Relaxed structures: LiGaS2

Films of LiGaS2 with (110) faces were cut to different thicknesses. Each has the bulk's composition, and bare surfaces. Indices refer to the conventional cell of the ordered crystal (I-42d). On the tetragonal axes of the simpler crystal in which Li and Ga aren't told apart, (110) is of the type {100}. The in-plane lattice was held at the bulk's, and all atoms relaxed.

The (110) surface of LiGaS2 (I-42d), 4.0 Å film, relaxed in PBE (GPAW):
8
Lattice="6.5716 -0.0007 0 -1.7384 6.3374 0 0 0 15.1445" pbc="T T F"
S -0.215 6.31 6.426
S 4.78 2.578 6.535
Li -0.023 4.109 7.319
Ga -0.136 1.182 7.573
Ga 3.15 1.181 7.572
Li 3.263 4.109 7.825
S 1.494 2.578 8.61
S 3.071 6.31 8.718

The (110) surface of LiGaS2 (I-42d), 6.0 Å film, relaxed in PBE (GPAW):
12
Lattice="6.5716 -0.0007 0 -1.7384 6.3374 0 0 0 17.1378" pbc="T T F"
S 4.105 3.141 6.357
S 1.765 0.078 6.616
Li -0.242 3.929 6.698
Ga 3.769 1.1 7.006
S 3.34 6.26 8.465
Ga 0.688 0.728 8.569
Li 3.214 3.813 8.569
S 0.888 3.044 8.673
Ga -0.595 3.996 10.132
Li 3.926 0.778 10.44
S -0.139 6.199 10.522
S 4.098 3.132 10.781

The (110) surface of LiGaS2 (I-42d), 8.0 Å film, relaxed in PBE (GPAW):
16
Lattice="6.5716 -0.0007 0 -1.7384 6.3374 0 0 0 19.1312" pbc="T T F"
S 4.067 3.074 6.271
S 1.739 0.044 6.623
Li -0.344 3.921 6.761
Ga 3.735 1.075 7.047
Li 3.135 3.873 8.359
Ga 0.669 0.712 8.558
S 3.297 6.295 8.565
S 0.826 3.026 8.661
S -0.043 6.195 10.47
S 4.166 3.126 10.566
Ga -0.2 3.881 10.573
Li 4.004 0.704 10.772
Ga 2.866 4.244 12.084
Li 0.525 0.752 12.37
S 0.87 3.213 12.508
S 3.197 6.243 12.86

The (110) surface of LiGaS2 (I-42d), 10.0 Å film, relaxed in PBE (GPAW):
20
Lattice="6.5716 -0.0007 0 -1.7384 6.3374 0 0 0 21.1245" pbc="T T F"
S 4.058 3.134 6.277
S 1.746 0.073 6.65
Li -0.338 3.95 6.762
Ga 3.741 1.121 7.013
Li 3.142 3.896 8.403
S 3.315 6.312 8.494
Ga 0.681 0.741 8.593
S 0.835 3.054 8.662
S -0.085 6.227 10.536
Li 3.978 0.725 10.562
S 4.169 3.187 10.589
Ga -0.191 3.904 10.562
S 0.9 3.139 12.463
Ga 3.091 3.9 12.532
S 3.248 6.223 12.63
Li 0.699 0.692 12.721
Ga 3.533 0.848 14.112
Li -0.274 4.034 14.363
S 4.016 3.05 14.474
S 1.676 0.01 14.848
